Relaxed structures: Ti3WSi8

A uniaxial stress strained Ti3WSi8 along [100]. Positive strain is tensile. Indices refer to the conventional cell of the ordered crystal (Amm2). The atoms and the rest of the lattice relaxed, so that the only stress is the imposed one.

Ti3WSi8 (Amm2), -1% uniaxial strain along [100], relaxed in PBE:
{"group": "Amm2", "cell": {"a": 7.086, "b": 3.54, "c": 13.637}, "sites": [["Si", "2a", 0, 0, 0.4417], ["Si", "2a", 0, 0, 0.7491], ["Si", "2b", 0.5, 0, 0.4332], ["Si", "2b", 0.5, 0, 0.7537], ["Si", "4c", 0.2475, 0, 0.2512], ["Si", "4c", 0.2533, 0, 0.5576], ["Ti", "2a", 0, 0, 0.103], ["Ti", "4c", 0.2509, 0, 0.8955], ["W", "2b", 0.5, 0, 0.1105]]}

Ti3WSi8 (Amm2), +1% uniaxial strain along [100], relaxed in PBE:
{"group": "Amm2", "cell": {"a": 7.229, "b": 3.514, "c": 13.559}, "sites": [["Si", "2a", 0, 0, 0.4417], ["Si", "2a", 0, 0, 0.7495], ["Si", "2b", 0.5, 0, 0.4345], ["Si", "2b", 0.5, 0, 0.7546], ["Si", "4c", 0.2476, 0, 0.2504], ["Si", "4c", 0.2526, 0, 0.5575], ["Ti", "2a", 0, 0, 0.1026], ["Ti", "4c", 0.2508, 0, 0.8958], ["W", "2b", 0.5, 0, 0.11]]}

Ti3WSi8 (Amm2), +2% uniaxial strain along [100], relaxed in PBE:
{"group": "Amm2", "cell": {"a": 7.3, "b": 3.503, "c": 13.514}, "sites": [["Si", "2a", 0, 0, 0.4416], ["Si", "2a", 0, 0, 0.7497], ["Si", "2b", 0.5, 0, 0.4351], ["Si", "2b", 0.5, 0, 0.755], ["Si", "4c", 0.2476, 0, 0.2499], ["Si", "4c", 0.2524, 0, 0.5575], ["Ti", "2a", 0, 0, 0.1024], ["Ti", "4c", 0.2508, 0, 0.8959], ["W", "2b", 0.5, 0, 0.1098]]}

Ti3WSi8 (Amm2), +2% uniaxial strain along [100], other dimensions held, relaxed in PBE:
{"group": "Amm2", "cell": {"a": 7.3, "b": 3.526, "c": 13.599}, "sites": [["Si", "2a", 0, 0, 0.4421], ["Si", "2a", 0, 0, 0.7495], ["Si", "2b", 0.5, 0, 0.435], ["Si", "2b", 0.5, 0, 0.7545], ["Si", "4c", 0.2477, 0, 0.2501], ["Si", "4c", 0.2529, 0, 0.5574], ["Ti", "2a", 0, 0, 0.1026], ["Ti", "4c", 0.2509, 0, 0.8956], ["W", "2b", 0.5, 0, 0.1102]]}
